Relaxed structures: BaCaPCl

In BaCaPCl, every Cl atom was replaced by Br or I. Each began in the structure of BaCaPCl, and the atoms and the lattice relaxed within its symmetry.

BaCaPCl (R3m), relaxed in ωB97X (VASP):
{"group": "R3m", "cell": {"a": 4.449, "c": 21.75}, "sites": [["Ba", "3a", 0, 0, 0.0005], ["Ca", "3a", 0, 0, 0.5248], ["Cl", "3a", 0, 0, 0.7646], ["P", "3a", 0, 0, 0.251]]}

BaCaPCl (R3m), relaxed in AM05 (SIESTA):
{"group": "R3m", "cell": {"a": 4.374, "c": 21.458}, "sites": [["Ba", "3a", 0, 0, 0.0004], ["Ca", "3a", 0, 0, 0.5214], ["Cl", "3a", 0, 0, 0.768], ["P", "3a", 0, 0, 0.2512]]}

BaCaPBr (R3m), relaxed in PBEsol (VASP):
{"group": "R3m", "cell": {"a": 4.393, "c": 22.151}, "sites": [["Ba", "3a", 0, 0, 0.9971], ["Br", "3a", 0, 0, 0.7682], ["Ca", "3a", 0, 0, 0.524], ["P", "3a", 0, 0, 0.2516]]}

BaCaPBr (R3m), relaxed in AM05 (SIESTA):
{"group": "R3m", "cell": {"a": 4.409, "c": 22.285}, "sites": [["Ba", "3a", 0, 0, 0.9968], ["Br", "3a", 0, 0, 0.7686], ["Ca", "3a", 0, 0, 0.5241], ["P", "3a", 0, 0, 0.2513]]}

BaCaPI (R3m), relaxed in PBEsol (VASP):
{"group": "R3m", "cell": {"a": 4.449, "c": 23.386}, "sites": [["Ba", "3a", 0, 0, 0.0077], ["Ca", "3a", 0, 0, 0.4718], ["I", "3a", 0, 0, 0.2316], ["P", "3a", 0, 0, 0.748]]}

BaCaPI (R3m), relaxed in ωB97X (VASP):
{"group": "R3m", "cell": {"a": 4.531, "c": 24.074}, "sites": [["Ba", "3a", 0, 0, 0.9914], ["Ca", "3a", 0, 0, 0.5313], ["I", "3a", 0, 0, 0.7664], ["P", "3a", 0, 0, 0.2518]]}

BaCaPI (R3m), relaxed in AM05 (SIESTA):
{"group": "R3m", "cell": {"a": 4.457, "c": 23.596}, "sites": [["Ba", "3a", 0, 0, 0.992], ["Ca", "3a", 0, 0, 0.5284], ["I", "3a", 0, 0, 0.7688], ["P", "3a", 0, 0, 0.2517]]}

BaCaPBr (R3m), held on the lattice of BaCaPCl, relaxed in r2SCAN (VASP):
{"group": "R3m", "cell": {"a": 4.417, "c": 21.591}, "sites": [["Ba", "3a", 0, 0, 0.0018], ["Br", "3a", 0, 0, 0.2313], ["Ca", "3a", 0, 0, 0.477], ["P", "3a", 0, 0, 0.749]]}

BaCaPBr (R3m), held on the lattice of BaCaPCl, relaxed in PBEsol (VASP):
{"group": "R3m", "cell": {"a": 4.356, "c": 21.302}, "sites": [["Ba", "3a", 0, 0, 0.0014], ["Br", "3a", 0, 0, 0.2311], ["Ca", "3a", 0, 0, 0.4778], ["P", "3a", 0, 0, 0.7489]]}

BaCaPBr (R3m), held on the lattice of BaCaPCl, relaxed in ωB97X (VASP):
{"group": "R3m", "cell": {"a": 4.449, "c": 21.744}, "sites": [["Ba", "3a", 0, 0, 0.9976], ["Br", "3a", 0, 0, 0.7672], ["Ca", "3a", 0, 0, 0.5253], ["P", "3a", 0, 0, 0.2508]]}

BaCaPBr (R3m), held on the lattice of BaCaPCl, relaxed in AM05 (SIESTA):
{"group": "R3m", "cell": {"a": 4.374, "c": 21.459}, "sites": [["Ba", "3a", 0, 0, 0.9981], ["Br", "3a", 0, 0, 0.7693], ["Ca", "3a", 0, 0, 0.5226], ["P", "3a", 0, 0, 0.2508]]}
